Crystal record: MnHg2S3 (I-4m2)

The starting structure is that of HgS (F-43m), with 1/3 of the Hg replaced by Mn in one ordered arrangement.

PBEsol: plane-wave DFT (our DFT code), gave the structure
PET-OMat-S+D3(BJ): machine-learned potential, relaxed for itself

Computing times, on virtual CPUs of a shared Intel Xeon (Granite Rapids) server
Method | k-points | One run
PBEsol (our DFT code) | 5×5×5 | 2.1 min on 6 CPUs
PET-OMat-S+D3(BJ) | n/a | under 1 s on 1 CPU
One run is the wall time to compute the 12-atom cell from scratch, at fixed geometry with those k-points, plus any analysis of its bands, orbitals and charges, which differs between methods.

The formation energy's elemental references include antiferromagnetic fcc Mn and the S8 molecule. Bulk MnHg2S3 was computed with one antiparallel order, which can lower its symmetry. At its relaxed geometry under PBEsol, the parallel order ends about 190 meV per magnetic atom higher, and no other order was tried.

Formation energy (eV/atom): PBEsol gives −0.303, PET-OMat-S+D3(BJ) gives −0.350
Volume per atom (Å³): PBEsol gives 23.27, PET-OMat-S+D3(BJ) gives 24.17
Bulk modulus (GPa): PET-OMat-S+D3(BJ) gives 57

It has no band gap in PBEsol. Local-orbital PBE in the program SIESTA disagrees on the band gap, giving 0.33 eV.

At 0 K, PBEsol finds no imaginary vibration at the zone centre.

data_MnHg2S3
_symmetry_space_group_name_H-M 'I-4m2'
_symmetry_Int_Tables_number 119
_cell_length_a 4.03
_cell_length_b 4.03
_cell_length_c 17.19
_cell_angle_alpha 90
_cell_angle_beta 90
_cell_angle_gamma 90
loop_
_atom_site_label
_atom_site_fract_x
_atom_site_fract_y
_atom_site_fract_z
S1 0.5 0 0.0704
S2 0 0.5 0.25
Mn1 0 0 0.5
Hg1 0 0 0.1607

Mn has 4 S at 2.35 Å; Hg has 4 S at 2.53 to 2.54 Å.